Relaxed structures from a DFT study of Mn on Y's site in Y2O3 (Ia-3)

They can include metastable forms and reference structures, such as a clean host or a free molecule. Learned potentials proposed many of the starting structures, and made any amorphous part.

A periodic cell (MnO48Y31, charge +4), relaxed in r2SCAN:
80
Lattice="0 0 -10.6087 0 10.6087 0 10.6087 0 0" pbc="T T T"
Mn 0.005 0.012 -10.601
Y 7.959 2.277 -10.582
Y 2.669 3.011 -10.547
O 9.358 9.407 -9.905
O 3.837 1.386 -9.581
O 6.83 3.904 -9.581
O 1.484 6.759 -9.58
O 9.907 1.251 -9.408
O 1.199 9.911 -9.36
O 6.353 6.819 -9.255
O 1.03 3.838 -9.225
O 4.151 9.122 -9.245
O 6.758 1.03 -9.126
O 3.916 4.254 -9.114
O 9.24 6.456 -9.124
Y 5.336 2.667 -8.294
Y 0.029 7.962 -8.335
Y 7.628 5.333 -7.957
Y 8.328 10.576 -7.965
Y 3.01 0.061 -7.942
Y 2.316 5.339 -7.944
Y 0.064 2.67 -7.6
Y 5.271 7.952 -7.632
O 1.386 1.029 -6.772
O 9.252 4.256 -6.821
O 3.909 6.36 -6.785
O 9.574 9.12 -6.763
O 6.703 9.575 -6.838
O 4.252 1.496 -6.694
O 6.359 3.825 -6.701
O 1.031 6.835 -6.707
O 9.121 1.367 -6.462
O 1.495 3.917 -6.356
O 6.78 6.696 -6.365
O 3.789 9.251 -6.354
Y 2.667 2.317 -5.272
Y 7.952 2.979 -5.339
Y 5.303 5.304 -5.307
Y 10.606 5.307 -5.306
Y 2.653 7.629 -5.275
Y 7.94 8.288 -5.339
Y 5.303 10.607 -5.306
Y 10.607 10.606 -5.309
O 6.818 1.355 -4.259
O 3.824 3.911 -4.25
O 9.111 6.691 -4.254
O 1.485 9.241 -4.156
O 1.03 1.485 -3.851
O 9.575 3.773 -3.907
O 4.246 6.782 -3.915
O 6.355 9.111 -3.921
O 3.902 1.03 -3.777
O 6.696 4.245 -3.83
O 1.354 6.354 -3.79
O 9.221 9.578 -3.843
Y 5.332 2.654 -2.983
Y 10.544 7.945 -3.005
Y 2.979 5.274 -2.658
Y 8.287 5.273 -2.671
Y 7.601 10.545 -2.67
Y 2.273 0.026 -2.648
Y 10.575 2.646 -2.282
Y 5.272 7.941 -2.321
O 1.366 4.149 -1.492
O 6.69 6.355 -1.499
O 3.849 9.577 -1.491
O 6.455 1.488 -1.37
O 4.255 3.79 -1.359
O 9.575 6.766 -1.388
O 9.408 0.702 -1.252
O 0.715 9.355 -1.206
O 9.12 3.848 -1.035
O 3.772 6.706 -1.035
O 6.769 9.223 -1.034
O 1.248 1.202 -0.697
Y 7.942 7.603 -0.066
Y 5.302 5.307 -0.004
Y 10.607 5.303 -0.003
Y 2.642 8.331 -0.035
Y 5.301 10.607 -0.004

A periodic cell (MnO48Y31, charge +4, atomic moments summing to 3.8 μB), relaxed in r2SCAN:
80
Lattice="0 0 -10.6087 0 10.6087 0 10.6087 0 0" pbc="T T T"
Mn 0.002 0.002 -10.605
Y 8.009 2.244 -10.574
Y 2.64 2.986 -10.561
O 9.306 9.377 -9.831
O 3.828 1.387 -9.58
O 6.83 3.91 -9.561
O 1.496 6.736 -9.584
O 9.797 1.306 -9.357
O 6.36 6.822 -9.252
O 1.246 9.801 -9.307
O 1.043 3.848 -9.223
O 4.177 9.125 -9.245
O 6.726 1.031 -9.115
O 3.922 4.252 -9.117
O 9.24 6.44 -9.122
Y 0.04 8.005 -8.359
Y 5.322 2.652 -8.301
Y 2.962 0.045 -7.98
Y 2.314 5.334 -7.956
Y 7.64 5.334 -7.974
Y 8.355 10.586 -7.998
Y 0.05 2.631 -7.644
Y 5.272 7.966 -7.645
O 1.387 1.043 -6.762
O 9.245 4.247 -6.827
O 3.921 6.362 -6.785
O 6.694 9.561 -6.838
O 4.251 1.499 -6.691
O 6.36 3.816 -6.695
O 1.038 6.834 -6.705
O 9.572 9.12 -6.749
O 9.121 1.371 -6.434
O 1.497 3.924 -6.359
O 6.788 6.687 -6.364
O 3.78 9.253 -6.364
Y 5.304 -0.001 -5.308
Y 2.644 2.312 -5.277
Y 7.967 2.967 -5.326
Y -0.001 5.304 -5.306
Y 5.302 5.304 -5.307
Y 2.636 7.641 -5.292
Y 7.96 8.296 -5.334
Y -0.001 10.607 -5.308
O 3.819 3.92 -4.253
O 9.109 6.684 -4.256
O 6.829 1.353 -4.248
O 1.487 9.237 -4.18
O 1.031 1.487 -3.864
O 9.566 3.772 -3.91
O 4.244 6.794 -3.92
O 6.353 9.107 -3.924
O 9.22 9.567 -3.852
O 3.913 1.044 -3.778
O 6.685 4.244 -3.828
O 1.362 6.363 -3.785
Y 5.331 2.641 -2.969
Y 10.556 7.98 -2.969
Y 8.291 5.277 -2.658
Y 2.25 0.022 -2.615
Y 2.968 5.271 -2.644
Y 7.645 10.558 -2.629
Y 10.569 2.607 -2.257
Y 5.287 7.954 -2.312
O 1.366 4.17 -1.49
O 6.684 6.353 -1.496
O 3.88 9.575 -1.501
O 6.433 1.485 -1.368
O 4.248 3.787 -1.362
O 9.564 6.761 -1.391
O 9.361 0.812 -1.304
O 0.82 9.298 -1.258
O 3.774 6.698 -1.054
O 9.109 3.873 -1.031
O 6.774 9.22 -1.034
O 1.297 1.232 -0.777
Y 7.968 7.626 -0.055
Y 5.302 -0.001 -0.005
Y 5.303 5.305 -0.003
Y 10.605 5.304 -0.002
Y 2.599 8.365 -0.036

A periodic cell (MnO48Y31, charge +2, atomic moments summing to 2.1 μB), relaxed in r2SCAN:
80
Lattice="0 0 -10.6087 0 10.6087 0 10.6087 0 0" pbc="T T T"
Mn 0.004 0.01 -10.602
Y 7.998 2.241 -10.588
Y 2.635 2.979 -10.563
O 9.302 9.36 -9.807
O 3.844 1.388 -9.575
O 6.829 3.907 -9.574
O 1.492 6.739 -9.579
O 9.808 1.303 -9.36
O 6.357 6.819 -9.253
O 1.247 9.813 -9.309
O 1.036 3.849 -9.223
O 4.178 9.122 -9.241
O 6.738 1.032 -9.118
O 3.916 4.253 -9.119
O 9.239 6.427 -9.124
Y 0.023 8 -8.369
Y 5.33 2.66 -8.304
Y 2.978 0.048 -7.975
Y 7.626 5.324 -7.965
Y 8.363 10.575 -8.002
Y 2.307 5.332 -7.95
Y 0.048 2.635 -7.634
Y 5.288 7.963 -7.63
O 1.388 1.036 -6.764
O 9.247 4.246 -6.826
O 3.917 6.361 -6.793
O 6.698 9.572 -6.831
O 4.251 1.491 -6.694
O 6.358 3.816 -6.693
O 1.037 6.831 -6.703
O 9.579 9.116 -6.738
O 9.12 1.37 -6.434
O 1.49 3.917 -6.358
O 6.786 6.687 -6.362
O 3.785 9.248 -6.364
Y 10.604 0.001 -5.305
Y 2.661 2.308 -5.279
Y 7.963 2.98 -5.324
Y 5.301 5.302 -5.309
Y 10.602 5.307 -5.308
Y 2.645 7.627 -5.285
Y 7.947 8.297 -5.337
Y 5.302 10.604 -5.304
O 6.818 1.358 -4.253
O 3.815 3.919 -4.25
O 9.111 6.69 -4.252
O 1.484 9.24 -4.186
O 1.032 1.492 -3.871
O 9.572 3.778 -3.912
O 4.25 6.788 -3.924
O 6.359 9.113 -3.92
O 3.907 1.038 -3.78
O 6.687 4.25 -3.825
O 1.357 6.358 -3.791
O 9.219 9.567 -3.848
Y 5.324 2.647 -2.985
Y 10.565 7.972 -2.975
Y 8.297 5.273 -2.663
Y 2.241 0.022 -2.61
Y 2.98 5.29 -2.647
Y 7.633 10.566 -2.639
Y 5.273 7.949 -2.313
Y 10.573 2.609 -2.246
O 1.369 4.177 -1.492
O 6.69 6.359 -1.498
O 3.874 9.581 -1.495
O 6.424 1.486 -1.373
O 4.245 3.785 -1.363
O 9.564 6.763 -1.391
O 9.36 0.802 -1.306
O 0.812 9.299 -1.256
O 9.115 3.873 -1.03
O 3.78 6.7 -1.038
O 6.764 9.22 -1.043
O 1.299 1.248 -0.797
Y 0 5.307 -0.006
Y 5.306 5.302 -0.007
Y 7.97 7.633 -0.044
Y 2.607 8.366 -0.037
Y 5.306 10.606 -0.001

A periodic cell (MnO48Y31, atomic moments summing to 3.9 μB), relaxed in r2SCAN:
80
Lattice="0 0 -10.6087 0 10.6087 0 10.6087 0 0" pbc="T T T"
Y 7.981 2.277 -10.556
Y 2.627 2.97 -10.575
O 9.259 9.364 -9.739
O 3.826 1.387 -9.57
O 6.799 3.931 -9.559
O 1.488 6.723 -9.578
O 6.361 6.825 -9.251
O 1.282 9.753 -9.308
O 9.533 1.56 -9.169
O 1.043 3.844 -9.221
O 4.208 9.132 -9.235
O 6.673 1.032 -9.107
O 3.913 4.256 -9.121
O 9.236 6.418 -9.126
Y 0.02 8.026 -8.378
Y 5.308 2.66 -8.297
Y 2.969 0.035 -7.986
Y 8.349 0.035 -7.99
Y 2.3 5.327 -7.955
Y 7.617 5.323 -7.961
Y 0 2.657 -7.61
Y 5.293 7.974 -7.628
O 1.377 1.046 -6.777
O 9.23 4.273 -6.798
O 3.927 6.356 -6.803
O 6.689 9.573 -6.815
O 4.245 1.494 -6.689
O 6.352 3.82 -6.685
O 1.035 6.83 -6.708
O 9.57 9.131 -6.74
O 6.787 6.691 -6.362
O 3.794 9.244 -6.368
O 9.118 1.377 -6.334
O 1.508 3.941 -6.338
Y -0.001 -0.001 -5.307
Y 5.303 0 -5.307
Y 2.649 2.301 -5.281
Y 7.959 2.993 -5.302
Y -0.001 5.304 -5.307
Y 5.303 5.304 -5.307
Y 2.647 7.615 -5.312
Y 7.957 8.307 -5.332
O 3.82 3.917 -4.252
O 9.098 6.667 -4.277
O 1.488 9.23 -4.279
O 6.812 1.364 -4.245
O 1.035 1.477 -3.874
O 9.57 3.777 -3.906
O 4.254 6.788 -3.929
O 6.361 9.114 -3.925
O 3.918 1.035 -3.799
O 6.679 4.252 -3.811
O 1.376 6.335 -3.816
O 9.229 9.563 -3.837
Y 5.313 2.634 -2.986
Y 10.606 7.951 -3.004
Y 2.989 5.285 -2.653
Y 8.306 5.281 -2.659
Y 2.257 10.573 -2.623
Y 7.638 10.574 -2.628
Y 5.299 7.948 -2.316
Y 10.586 2.583 -2.235
O 1.37 4.191 -1.486
O 6.694 6.351 -1.493
O 3.934 9.576 -1.507
O 6.398 1.477 -1.379
O 4.246 3.783 -1.363
O 9.563 6.764 -1.393
O 1.076 9.045 -1.447
O 9.323 0.857 -1.306
O 3.807 6.677 -1.055
O 9.117 3.885 -1.036
O 6.78 9.221 -1.044
O 1.347 1.244 -0.874
Y 2.626 8.331 -0.058
Y 5.303 -0.001 -0.002
Mn 10.607 0.002 0
Y 5.303 5.304 -0.002
Y 10.607 5.304 -0.002
Y 7.98 7.638 -0.039

A periodic cell (MnO48Y31, charge -2, atomic moments summing to 4 μB), relaxed in r2SCAN:
80
Lattice="0 0 -10.6087 0 10.6087 0 10.6087 0 0" pbc="T T T"
Y 7.946 7.614 -10.604
Y 2.584 2.952 -10.531
Mn 0.471 0.48 -10.14
O 3.918 1.393 -9.606
O 6.798 3.912 -9.588
O 1.485 6.707 -9.57
O 8.934 9.111 -9.405
O 9.546 1.495 -9.245
O 1.004 3.92 -9.218
O 6.315 6.774 -9.24
O 4.264 9.141 -9.225
O 6.708 1.044 -9.125
O 3.914 4.259 -9.1
O 9.22 6.307 -9.136
O 1.366 9.545 -9.112
Y 5.326 2.646 -8.323
Y 10.563 7.997 -8.345
Y 2.95 0.08 -8.023
Y 2.284 5.329 -7.964
Y 7.614 5.288 -7.978
Y 8.306 10.597 -7.98
Y 0.081 2.588 -7.659
Y 5.295 7.974 -7.625
O 9.233 4.243 -6.821
O 3.923 6.354 -6.803
O 6.671 9.571 -6.796
O 1.391 1.006 -6.691
O 4.258 1.511 -6.693
O 6.354 3.807 -6.687
O 1.022 6.802 -6.698
O 9.579 9.114 -6.648
O 1.509 3.916 -6.351
O 6.789 6.676 -6.361
O 3.791 9.235 -6.367
O 9.138 1.386 -6.348
Y 2.645 2.287 -5.282
Y 7.974 2.986 -5.314
Y 5.296 5.298 -5.314
Y 10.597 5.292 -5.335
Y 2.633 7.617 -5.323
Y 7.952 8.298 -5.316
Y 5.274 10.598 -5.317
Y 10.589 10.606 -5.275
O 6.774 1.372 -4.293
O 3.808 3.924 -4.256
O 9.092 6.657 -4.292
O 1.473 9.222 -4.304
O 6.321 9.093 -3.954
O 1.042 1.486 -3.902
O 9.57 3.814 -3.937
O 4.25 6.791 -3.936
O 3.912 1.024 -3.808
O 6.675 4.251 -3.822
O 1.371 6.317 -3.837
O 9.207 9.535 -3.805
Y 5.289 2.635 -2.994
Y 0.006 7.947 -2.997
Y 7.615 0.007 -2.662
Y 8.297 5.296 -2.658
Y 2.986 5.298 -2.637
Y 2.267 10.559 -2.615
Y 10.598 2.633 -2.301
Y 5.295 7.954 -2.313
O 9.117 1.202 -1.672
O 1.386 4.264 -1.473
O 6.654 6.32 -1.518
O 1.206 8.934 -1.499
O 3.965 9.581 -1.495
O 6.309 1.477 -1.389
O 4.241 3.79 -1.376
O 9.534 6.805 -1.402
O 1.496 1.362 -1.065
O 6.805 9.208 -1.077
O 9.113 3.965 -1.031
O 3.814 6.673 -1.039
Y 7.997 2.268 -0.05
Y 5.29 5.276 -0.013
Y 10.606 5.336 -0.02
Y 2.63 8.309 -0.011
Y 5.337 10.591 -0.003

A periodic cell (MnO48Y31, charge -1, atomic moments summing to 4.8 μB), relaxed in r2SCAN:
80
Lattice="0 0 -10.6087 0 10.6087 0 10.6087 0 0" pbc="T T T"
Y 7.996 2.271 -10.607
O 3.822 1.383 -9.563
O 6.802 3.921 -9.571
O 1.491 6.684 -9.576
O 9.111 9.226 -9.577
O 9.572 1.497 -9.23
O 1.047 3.822 -9.227
O 6.351 6.799 -9.235
O 4.264 9.123 -9.231
O 6.685 1.035 -9.12
O 3.93 4.263 -9.11
O 9.228 6.346 -9.125
O 1.384 9.57 -9.112
Y 5.312 2.648 -8.308
Y 0.005 7.997 -8.341
Y 2.979 0.001 -7.975
Y 2.302 5.312 -7.962
Y 7.615 5.301 -7.967
Y 8.338 10.605 -8
Y 0 2.635 -7.631
Y 5.305 7.964 -7.618
O 1.382 1.048 -6.788
O 9.233 4.257 -6.803
O 3.927 6.351 -6.799
O 6.687 9.567 -6.807
O 4.263 1.501 -6.679
O 6.35 3.812 -6.683
O 1.039 6.803 -6.69
O 9.572 9.117 -6.689
O 6.797 6.681 -6.354
O 3.809 9.233 -6.353
O 9.122 1.379 -6.347
O 1.5 3.931 -6.348
Y 0 -0.001 -5.307
Y 5.304 0 -5.308
Y 2.648 2.302 -5.298
Y 7.963 2.993 -5.306
Y -0.001 5.303 -5.306
Y 5.304 5.305 -5.306
Y 2.643 7.616 -5.31
Y 7.958 8.306 -5.314
O 6.798 1.376 -4.261
O 3.811 3.928 -4.26
O 9.107 6.676 -4.267
O 1.486 9.229 -4.266
O 1.034 1.491 -3.925
O 9.566 3.804 -3.924
O 4.255 6.797 -3.93
O 6.342 9.108 -3.935
O 3.92 1.04 -3.808
O 6.68 4.257 -3.814
O 1.374 6.351 -3.811
O 9.225 9.561 -3.825
Y 5.3 2.644 -2.995
Y 10.606 7.973 -2.983
Y 8.305 5.297 -2.652
Y 2.268 0.004 -2.612
Y 2.991 5.306 -2.647
Y 7.626 10.607 -2.639
Y 10.604 2.612 -2.273
Y 5.296 7.959 -2.305
O 9.221 1.039 -1.504
O 1.378 4.264 -1.487
O 6.675 6.344 -1.503
O 3.921 9.573 -1.494
O 6.343 1.486 -1.382
O 4.256 3.809 -1.378
O 9.56 6.786 -1.386
O 1.035 9.11 -1.385
O 6.785 9.225 -1.05
O 1.493 1.38 -1.035
O 9.115 3.924 -1.038
O 3.804 6.687 -1.043
Y 5.303 0 -0.003
Y 2.634 2.979 -0.001
Y 5.303 5.304 -0.002
Y 10.607 5.304 -0.001
Y 7.972 7.628 -0.005
Y 2.61 8.338 -0.006
Mn 10.603 10.607 -0.006

A periodic cell (MnO48Y31, charge +1, atomic moments summing to 3 μB), relaxed in r2SCAN:
80
Lattice="0 0 -10.6087 0 10.6087 0 10.6087 0 0" pbc="T T T"
Mn 0.001 0.005 -10.607
Y 8.002 2.239 -10.586
Y 2.637 2.98 -10.564
O 9.294 9.345 -9.79
O 3.847 1.388 -9.571
O 6.826 3.912 -9.572
O 1.489 6.737 -9.581
O 9.791 1.31 -9.349
O 6.36 6.821 -9.251
O 1.26 9.794 -9.304
O 1.039 3.849 -9.223
O 4.184 9.127 -9.24
O 6.736 1.03 -9.12
O 3.92 4.254 -9.115
O 9.237 6.423 -9.128
Y 0.024 8.005 -8.373
Y 5.331 2.661 -8.302
Y 2.978 0.047 -7.973
Y 7.623 5.32 -7.966
Y 8.368 10.583 -8.006
Y 2.307 5.333 -7.95
Y 0.046 2.638 -7.631
Y 5.286 7.963 -7.628
O 1.387 1.041 -6.762
O 9.248 4.248 -6.823
O 3.92 6.362 -6.791
O 6.696 9.568 -6.831
O 4.253 1.497 -6.69
O 6.361 3.821 -6.69
O 1.037 6.828 -6.7
O 9.578 9.118 -6.74
O 9.125 1.371 -6.426
O 1.496 3.922 -6.356
O 6.786 6.687 -6.365
O 3.787 9.249 -6.363
Y 5.304 0 -5.307
Y 2.66 2.308 -5.277
Y 7.962 2.984 -5.324
Y 5.303 5.304 -5.307
Y 10.607 5.304 -5.306
Y 2.644 7.624 -5.292
Y 7.947 8.299 -5.335
Y -0.001 10.608 -5.307
O 6.82 1.36 -4.25
O 9.109 6.685 -4.258
O 3.82 3.921 -4.25
O 1.482 9.238 -4.19
O 1.029 1.489 -3.872
O 9.568 3.779 -3.913
O 4.245 6.787 -3.924
O 6.353 9.111 -3.925
O 9.22 9.567 -3.851
O 3.911 1.038 -3.784
O 6.686 4.246 -3.824
O 1.359 6.36 -3.79
Y 5.319 2.645 -2.987
Y 10.561 7.971 -2.981
Y 8.298 5.277 -2.664
Y 2.237 0.022 -2.607
Y 2.982 5.287 -2.649
Y 7.629 10.561 -2.64
Y 5.276 7.947 -2.312
Y 10.58 2.604 -2.241
O 1.369 4.184 -1.485
O 6.685 6.353 -1.5
O 3.872 9.579 -1.494
O 6.421 1.483 -1.373
O 4.247 3.788 -1.362
O 9.566 6.759 -1.391
O 9.342 0.821 -1.313
O 0.827 9.292 -1.27
O 9.116 3.872 -1.033
O 3.779 6.696 -1.044
O 6.76 9.22 -1.043
O 1.306 1.259 -0.814
Y 5.303 -0.001 -0.003
Y 5.303 5.305 -0.002
Y 10.607 5.304 -0.002
Y 7.97 7.629 -0.049
Y 2.603 8.369 -0.03

A periodic cell (MnO48Y31, charge +3, atomic moments summing to 1.2 μB), relaxed in r2SCAN:
80
Lattice="0 0 -10.6087 0 10.6087 0 10.6087 0 0" pbc="T T T"
Y 8.009 2.243 -10.576
Y 2.633 2.968 -10.566
O 9.295 9.358 -9.8
O 3.84 1.386 -9.57
O 6.829 3.911 -9.568
O 1.492 6.734 -9.585
O 9.799 1.313 -9.357
O 1.252 9.802 -9.298
O 1.041 3.844 -9.224
O 6.358 6.827 -9.249
O 4.179 9.123 -9.241
O 6.733 1.026 -9.118
O 3.923 4.253 -9.111
O 9.237 6.433 -9.122
Y 0.035 8.009 -8.366
Y 5.332 2.648 -8.304
Y 2.966 0.044 -7.977
Y 2.307 5.334 -7.964
Y 7.637 5.331 -7.977
Y 8.363 10.575 -8.009
Y 0.043 2.634 -7.642
Y 5.274 7.968 -7.642
O 1.386 1.039 -6.767
O 9.243 4.255 -6.826
O 3.918 6.359 -6.787
O 6.694 9.561 -6.837
O 4.252 1.5 -6.685
O 6.358 3.823 -6.692
O 1.042 6.831 -6.7
O 9.577 9.113 -6.738
O 9.122 1.371 -6.434
O 1.499 3.924 -6.358
O 6.785 6.688 -6.365
O 3.785 9.246 -6.356
Y 5.306 0 -5.306
Y 2.644 2.307 -5.275
Y 7.968 2.969 -5.335
Y 0 5.304 -5.303
Y 5.304 5.306 -5.306
Y 2.633 7.638 -5.282
Y 7.96 8.3 -5.333
Y -0.001 10.605 -5.308
O 6.824 1.362 -4.254
O 3.823 3.919 -4.253
O 9.108 6.683 -4.256
O 1.487 9.237 -4.178
O 1.026 1.493 -3.876
O 9.56 3.774 -3.914
O 4.245 6.787 -3.922
O 6.352 9.107 -3.928
O 3.912 1.044 -3.779
O 6.687 4.246 -3.827
O 1.363 6.357 -3.783
O 9.221 9.57 -3.848
Y 5.33 2.635 -2.972
Y 10.56 7.978 -2.969
Y 8.297 5.277 -2.652
Y 2.242 0.035 -2.604
Y 2.969 5.274 -2.642
Y 7.642 10.56 -2.635
Y 5.277 7.959 -2.311
Y 10.575 2.603 -2.249
O 1.37 4.179 -1.489
O 6.682 6.354 -1.502
O 3.872 9.579 -1.499
O 6.428 1.486 -1.373
O 4.252 3.785 -1.365
O 9.567 6.763 -1.389
O 9.355 0.814 -1.317
O 0.816 9.293 -1.257
O 9.112 3.873 -1.032
O 3.774 6.696 -1.048
O 6.764 9.222 -1.042
O 1.312 1.251 -0.809
Y 7.975 7.641 -0.051
Mn 0 0.004 -0.001
Y 5.301 -0.001 -0.006
Y 5.303 5.307 -0.002
Y 10.604 5.302 -0.002
Y 2.598 8.364 -0.036

A periodic cell (MnO48Y31, charge +4), relaxed in r2SCAN:
80
Lattice="0 0 -10.6087 0 10.6087 0 10.6087 0 0" pbc="T T T"
O 6.789 3.917 -9.543
O 1.488 6.764 -9.529
O 9.224 9.23 -9.548
O 1.027 3.874 -9.251
O 4.243 9.134 -9.262
O 9.556 1.494 -9.245
O 6.343 6.807 -9.246
O 6.632 1.038 -9.107
O 3.418 1.05 -9.088
O 3.916 4.132 -9.098
O 9.228 6.354 -9.101
O 1.592 9.738 -8.864
Y 5.339 2.649 -8.208
Y 10.568 7.884 -8.247
Mn 2.745 0.01 -7.958
Y 8.318 0.001 -7.958
Y 2.324 5.306 -7.961
Y 7.61 5.301 -7.96
Y 10.563 2.727 -7.672
Y 5.339 7.956 -7.711
O 1.587 0.885 -7.063
O 9.226 4.257 -6.814
O 3.915 6.476 -6.817
O 3.412 9.561 -6.844
O 6.631 9.565 -6.807
O 4.23 1.465 -6.664
O 6.341 3.797 -6.671
O 1.026 6.735 -6.665
O 9.556 9.114 -6.67
O 9.222 1.379 -6.365
O 1.488 3.846 -6.392
O 6.79 6.689 -6.378
Y 5.378 0.083 -5.293
Y 2.718 2.339 -5.277
Y 7.981 2.997 -5.302
Y 5.319 5.34 -5.31
Y 10.594 5.273 -5.289
Y 2.576 7.553 -5.28
Y 7.941 8.275 -5.306
Y 10.573 10.56 -5.244
O 6.817 1.371 -4.292
O 3.821 3.934 -4.272
O 9.13 6.682 -4.259
O 1.549 9.234 -4.288
O 1.071 1.482 -3.985
O 9.562 3.798 -3.925
O 4.244 6.82 -3.946
O 6.343 9.137 -3.938
O 3.966 1.046 -3.813
O 6.682 4.27 -3.828
O 1.394 6.346 -3.827
O 9.257 9.569 -3.805
Y 5.321 2.667 -2.977
Y 0.005 7.944 -2.969
Y 2.353 0 -2.655
Y 7.621 -0.001 -2.654
Y 3.016 5.306 -2.652
Y 8.296 5.304 -2.652
Y 0.004 2.664 -2.339
Y 5.319 7.942 -2.331
O 9.258 1.039 -1.502
O 1.395 4.261 -1.482
O 6.683 6.341 -1.479
O 3.966 9.565 -1.496
O 6.343 1.472 -1.371
O 4.244 3.788 -1.364
O 9.565 6.813 -1.382
O 1.071 9.129 -1.325
O 1.549 1.377 -1.021
O 9.132 3.927 -1.048
O 3.82 6.674 -1.037
O 6.819 9.238 -1.018
Y 10.576 0.05 -0.061
Y 7.942 2.333 -0.004
Y 2.578 3.054 -0.028
Y 5.317 5.267 0
Y 10.596 5.336 -0.02
Y 7.982 7.611 -0.007
Y 2.718 8.271 -0.032
Y 5.378 10.526 -0.015

A periodic cell (MnO48Y31, charge +4, atomic moments summing to 1.9 μB), relaxed in r2SCAN:
80
Lattice="0 0 -10.6087 0 10.6087 0 10.6087 0 0" pbc="T T T"
Y 7.979 7.622 -10.605
O 9.214 9.239 -9.553
O 6.792 3.916 -9.541
O 1.492 6.748 -9.537
O 4.285 9.104 -9.287
O 9.548 1.501 -9.239
O 1.028 3.858 -9.248
O 6.351 6.796 -9.24
O 6.63 1.044 -9.105
O 3.398 1.091 -9.106
O 3.917 4.146 -9.1
O 9.238 6.365 -9.1
O 1.594 9.727 -8.888
Y 10.592 7.91 -8.253
Y 5.318 2.644 -8.209
Mn 2.758 0.009 -7.952
Y 8.317 -0.001 -7.957
Y 2.318 5.306 -7.96
Y 7.627 5.303 -7.959
Y 10.592 2.699 -7.66
Y 5.327 7.959 -7.709
O 1.583 0.892 -7.028
O 9.238 4.245 -6.817
O 3.919 6.461 -6.819
O 3.391 9.514 -6.819
O 6.629 9.565 -6.812
O 6.349 3.802 -6.676
O 1.028 6.748 -6.668
O 9.548 9.112 -6.678
O 4.261 1.479 -6.643
O 9.211 1.375 -6.365
O 1.493 3.863 -6.383
O 6.798 6.69 -6.374
Y 5.363 0.071 -5.3
Y 2.703 2.328 -5.298
Y 7.984 2.99 -5.308
Y 5.308 5.335 -5.309
Y 10.607 5.273 -5.301
Y 2.584 7.576 -5.295
Y 7.946 8.286 -5.308
Y 10.591 10.559 -5.276
O 6.807 1.37 -4.291
O 3.82 3.929 -4.271
O 9.125 6.684 -4.254
O 1.537 9.232 -4.275
O 1.061 1.484 -3.987
O 4.243 6.823 -3.95
O 9.563 3.8 -3.925
O 6.345 9.135 -3.939
O 3.955 1.037 -3.812
O 6.682 4.27 -3.827
O 1.392 6.351 -3.835
O 9.261 9.571 -3.815
Y 5.313 2.668 -2.979
Y 0.011 7.95 -2.98
Y 2.337 0.001 -2.659
Y 7.625 0.001 -2.654
Y 3.008 5.305 -2.655
Y 8.292 5.301 -2.653
Y 0.01 2.659 -2.337
Y 5.313 7.944 -2.331
O 9.261 1.04 -1.492
O 1.395 4.255 -1.476
O 6.687 6.344 -1.482
O 3.95 9.575 -1.499
O 6.345 1.475 -1.372
O 4.244 3.787 -1.36
O 9.565 6.817 -1.383
O 1.06 9.124 -1.322
O 1.541 1.373 -1.034
O 9.129 3.929 -1.049
O 3.822 6.679 -1.041
O 6.808 9.242 -1.021
Y 10.594 0.056 -0.028
Y 7.947 2.328 -0.004
Y 2.586 3.031 -0.014
Y -0.001 5.332 -0.007
Y 5.31 5.274 -0.002
Y 2.709 8.277 -0.006
Y 5.361 10.536 -0.009

A periodic cell (MnO48Y31, charge +2, atomic moments summing to 1.9 μB), relaxed in r2SCAN:
80
Lattice="0 0 -10.6087 0 10.6087 0 10.6087 0 0" pbc="T T T"
Y 2.595 3.014 -10.605
Y 5.31 5.282 -10.607
Y 7.968 7.622 -10.601
Y 5.323 10.55 -10.594
O 6.788 3.921 -9.557
O 9.213 9.243 -9.555
O 1.493 6.737 -9.542
O 4.305 9.067 -9.31
O 3.495 1.111 -9.177
O 9.554 1.501 -9.233
O 1.026 3.849 -9.245
O 6.347 6.797 -9.232
O 6.638 1.042 -9.11
O 3.912 4.177 -9.107
O 9.239 6.367 -9.097
O 1.604 9.716 -8.904
Y 10.607 7.927 -8.269
Y 5.299 2.635 -8.23
Mn 2.817 0.002 -7.958
Y 2.317 5.304 -7.96
Y 7.609 5.305 -7.959
Y 8.306 10.607 -7.958
Y 5.3 7.974 -7.69
Y 10.606 2.681 -7.65
O 1.603 0.893 -7.013
O 9.238 4.242 -6.82
O 3.911 6.434 -6.811
O 6.636 9.567 -6.806
O 6.348 3.808 -6.687
O 1.028 6.761 -6.673
O 9.556 9.108 -6.684
O 3.493 9.496 -6.744
O 4.303 1.538 -6.611
O 9.211 1.367 -6.362
O 1.492 3.873 -6.377
O 6.787 6.687 -6.362
Y 5.318 0.057 -5.321
Y 2.707 2.319 -5.302
Y 7.97 2.989 -5.313
Y 5.309 5.325 -5.313
Y 10.598 5.28 -5.301
Y 2.595 7.597 -5.31
Y 7.938 8.287 -5.311
Y 10.607 10.555 -5.286
O 6.795 1.363 -4.296
O 3.811 3.934 -4.262
O 9.125 6.686 -4.258
O 1.523 9.221 -4.262
O 1.049 1.481 -3.989
O 4.244 6.831 -3.953
O 9.561 3.802 -3.932
O 6.34 9.127 -3.932
O 3.939 1.037 -3.805
O 6.683 4.263 -3.829
O 1.394 6.351 -3.837
O 9.255 9.574 -3.818
Y 5.311 2.659 -2.993
Y 0.003 7.949 -2.973
Y 2.325 -0.001 -2.655
Y 7.611 0.003 -2.655
Y 3.005 5.307 -2.653
Y 8.293 5.302 -2.654
Y 10.607 2.656 -2.335
Y 5.307 7.953 -2.316
O 9.255 1.032 -1.487
O 1.394 4.254 -1.475
O 6.684 6.349 -1.482
O 3.939 9.577 -1.501
O 6.338 1.482 -1.377
O 4.241 3.778 -1.358
O 9.557 6.809 -1.376
O 1.048 9.13 -1.319
O 1.525 1.389 -1.049
O 9.127 3.924 -1.048
O 3.813 6.676 -1.045
O 6.799 9.246 -1.016
Y 0.001 0.056 -0.021
Y 7.937 2.32 -0.001
Y 10.6 5.331 -0.009
Y 2.707 8.29 -0.009
